Relaxed structures: Sn3Ge2Si

In Sn3Ge2Si, one Si atom in 4 (site 1 of 2) was replaced by Al or P. All runs used one cell of 24 atoms, in which the atoms and the lattice relaxed.

Sn3Ge2Si (Pmm2), relaxed in r2SCAN:
{"group": "Pmm2", "cell": {"a": 4.285, "b": 4.296, "c": 18.398}, "sites": [["Ge", "1b", 0, 0.5, 0.2497], ["Ge", "1b", 0, 0.5, 0.9122], ["Ge", "1d", 0.5, 0.5, 0.1763], ["Ge", "1d", 0.5, 0.5, 0.4855], ["Si", "1c", 0.5, 0, 0.4154], ["Si", "1d", 0.5, 0.5, 0.8418], ["Sn", "1a", 0, 0, 0.334], ["Sn", "1a", 0, 0, 0.6652], ["Sn", "1a", 0, 0, 0.9964], ["Sn", "1b", 0, 0.5, 0.57], ["Sn", "1c", 0.5, 0, 0.0924], ["Sn", "1c", 0.5, 0, 0.7611]]}

Sn3Ge2Si (Pmm2), relaxed in PBEsol:
{"group": "Pmm2", "cell": {"a": 4.27, "b": 4.286, "c": 18.355}, "sites": [["Ge", "1b", 0, 0.5, 0.2498], ["Ge", "1b", 0, 0.5, 0.9121], ["Ge", "1d", 0.5, 0.5, 0.1765], ["Ge", "1d", 0.5, 0.5, 0.485], ["Si", "1c", 0.5, 0, 0.4155], ["Si", "1d", 0.5, 0.5, 0.8419], ["Sn", "1a", 0, 0, 0.3341], ["Sn", "1a", 0, 0, 0.6651], ["Sn", "1a", 0, 0, 0.9962], ["Sn", "1b", 0, 0.5, 0.5698], ["Sn", "1c", 0.5, 0, 0.0926], ["Sn", "1c", 0.5, 0, 0.7613]]}

Sn3Ge2Si (Pmm2), relaxed in HSE06:
{"group": "Pmm2", "cell": {"a": 4.281, "b": 4.294, "c": 18.374}, "sites": [["Ge", "1b", 0, 0.5, 0.2498], ["Ge", "1b", 0, 0.5, 0.9122], ["Ge", "1d", 0.5, 0.5, 0.176], ["Ge", "1d", 0.5, 0.5, 0.4859], ["Si", "1c", 0.5, 0, 0.4155], ["Si", "1d", 0.5, 0.5, 0.8415], ["Sn", "1a", 0, 0, 0.3341], ["Sn", "1a", 0, 0, 0.6653], ["Sn", "1a", 0, 0, 0.9963], ["Sn", "1b", 0, 0.5, 0.5704], ["Sn", "1c", 0.5, 0, 0.0921], ["Sn", "1c", 0.5, 0, 0.7609]]}

Al substituting for Si (site 1 of 2) in Sn3Ge2Si (Pmm2), 1 in 4, relaxed in r2SCAN:
24
Lattice="-4.2972 4.2807 0 4.2972 4.2807 0 0 -4.2807 -18.526" pbc="T T T"
Sn 0 0 -18.461
Sn 0 4.281 -18.461
Ge -2.149 -0.05 -16.907
Ge 2.149 0.05 -16.907
Al -2.149 2.14 -15.637
Si 2.149 2.14 -15.616
Sn -0.023 -2.14 -14.098
Sn 0.023 2.14 -14.098
Sn 0 0 -12.312
Sn 0 4.281 -12.312
Sn -2.149 0.019 -10.536
Sn 2.149 -0.019 -10.536
Ge -2.149 2.14 -8.954
Ge 2.149 2.14 -8.992
Si 0.009 2.14 -7.683
Si -0.009 6.421 -7.683
Sn 0 0 -6.182
Sn 0 4.281 -6.182
Ge -2.149 4.268 -4.632
Ge 2.149 4.293 -4.632
Ge 2.149 2.14 -3.301
Ge -2.149 2.14 -3.249
Sn 0.027 2.14 -1.734
Sn -0.027 6.421 -1.734

Al substituting for Si (site 1 of 2) in Sn3Ge2Si (Pmm2), 1 in 4, relaxed in PBEsol:
24
Lattice="-4.2865 4.2666 0 4.2865 4.2666 0 0 -4.2666 -18.4725" pbc="T T T"
Sn 0 0 -18.405
Sn 0 4.267 -18.405
Ge -2.143 -0.053 -16.855
Ge 2.143 0.053 -16.855
Al -2.143 2.133 -15.595
Si 2.143 2.133 -15.565
Sn -0.022 -2.133 -14.06
Sn 0.022 2.133 -14.06
Sn 0 0 -12.274
Sn 0 4.267 -12.274
Sn -2.143 0.021 -10.504
Sn 2.143 -0.021 -10.504
Ge 2.143 2.133 -8.966
Ge -2.143 2.133 -8.922
Si 0.011 2.133 -7.664
Si -0.011 6.4 -7.664
Sn 0 0 -6.167
Sn 0 4.267 -6.167
Ge -2.143 4.251 -4.62
Ge 2.143 4.283 -4.62
Ge 2.143 2.133 -3.298
Ge -2.143 2.133 -3.237
Sn 0.03 2.133 -1.73
Sn -0.03 6.4 -1.73

Al substituting for Si (site 1 of 2) in Sn3Ge2Si (Pmm2), 1 in 4, relaxed in HSE06:
24
Lattice="-4.2941 4.278 0 4.2941 4.278 0 0 -4.278 -18.5254" pbc="T T T"
Sn 0 0 -18.462
Sn 0 4.278 -18.462
Ge -2.147 -0.051 -16.909
Ge 2.147 0.051 -16.909
Al -2.147 2.139 -15.631
Si 2.147 2.139 -15.612
Sn -0.026 -2.139 -14.093
Sn 0.026 2.139 -14.093
Sn 0 0 -12.31
Sn 0 4.278 -12.31
Sn -2.147 0.019 -10.539
Sn 2.147 -0.019 -10.539
Ge -2.147 2.139 -8.96
Ge 2.147 2.139 -8.997
Si 0.009 2.139 -7.683
Si -0.009 6.417 -7.683
Sn 0 0 -6.184
Sn 0 4.278 -6.184
Ge -2.147 4.265 -4.634
Ge 2.147 4.291 -4.634
Ge 2.147 2.139 -3.297
Ge -2.147 2.139 -3.246
Sn 0.026 2.139 -1.731
Sn -0.026 6.417 -1.731

P substituting for Si (site 1 of 2) in Sn3Ge2Si (Pmm2), 1 in 4, relaxed in r2SCAN:
24
Lattice="-4.2766 4.3592 0 4.2766 4.3592 0 0 -4.3592 -18.2143" pbc="T T T"
Sn 0 0 -18.131
Sn 0 4.359 -18.131
Ge -2.138 -0.023 -16.576
Ge 2.138 0.023 -16.576
P -2.138 2.18 -15.381
Si 2.138 2.18 -15.401
Sn 0 -2.18 -13.876
Sn 0 2.18 -13.876
Sn 0 0 -12.148
Sn 0 4.359 -12.148
Sn -2.138 -0.018 -10.383
Sn 2.138 0.018 -10.383
Ge -2.138 2.18 -8.868
Ge 2.138 2.18 -8.84
Si -0.004 2.18 -7.559
Si 0.004 6.539 -7.559
Sn 0 0 -6.089
Sn 0 4.359 -6.089
Ge -2.138 4.363 -4.528
Ge 2.138 4.356 -4.528
Ge -2.138 2.18 -3.212
Ge 2.138 2.18 -3.2
Sn -0.008 2.18 -1.651
Sn 0.008 6.539 -1.651

P substituting for Si (site 1 of 2) in Sn3Ge2Si (Pmm2), 1 in 4, relaxed in PBEsol:
24
Lattice="-4.27 4.3426 0 4.27 4.3426 0 0 -4.3426 -18.1478" pbc="T T T"
Sn 0 0 -18.063
Sn 0 4.343 -18.063
Ge -2.135 -0.01 -16.514
Ge 2.135 0.01 -16.514
P -2.135 2.171 -15.322
Si 2.135 2.171 -15.348
Sn -0.001 -2.171 -13.828
Sn 0.001 2.171 -13.828
Sn 0 0 -12.102
Sn 0 4.343 -12.102
Sn -2.135 -0.021 -10.341
Sn 2.135 0.021 -10.341
Ge -2.135 2.171 -8.833
Ge 2.135 2.171 -8.797
Si -0.007 2.171 -7.535
Si 0.007 6.514 -7.535
Sn 0 0 -6.07
Sn 0 4.343 -6.07
Ge 2.135 4.335 -4.513
Ge -2.135 4.351 -4.513
Ge -2.135 2.171 -3.212
Ge 2.135 2.171 -3.184
Sn -0.016 2.171 -1.647
Sn 0.016 6.514 -1.647

P substituting for Si (site 1 of 2) in Sn3Ge2Si (Pmm2), 1 in 4, relaxed in HSE06:
24
Lattice="-4.2694 4.3588 0 4.2694 4.3588 0 0 -4.3588 -18.1956" pbc="T T T"
Sn 0 0 -18.106
Sn 0 4.359 -18.106
Ge -2.135 -0.02 -16.548
Ge 2.135 0.02 -16.548
P -2.135 2.179 -15.362
Si 2.135 2.179 -15.385
Sn 0.002 -2.179 -13.864
Sn -0.002 2.179 -13.864
Sn 0 0 -12.144
Sn 0 4.359 -12.144
Sn -2.135 -0.017 -10.382
Sn 2.135 0.017 -10.382
Ge -2.135 2.179 -8.87
Ge 2.135 2.179 -8.843
Si -0.004 2.179 -7.554
Si 0.004 6.538 -7.554
Sn 0 0 -6.087
Sn 0 4.359 -6.087
Ge -2.135 4.362 -4.524
Ge 2.135 4.356 -4.524
Ge -2.135 2.179 -3.201
Ge 2.135 2.179 -3.189
Sn -0.008 2.179 -1.638
Sn 0.008 6.538 -1.638
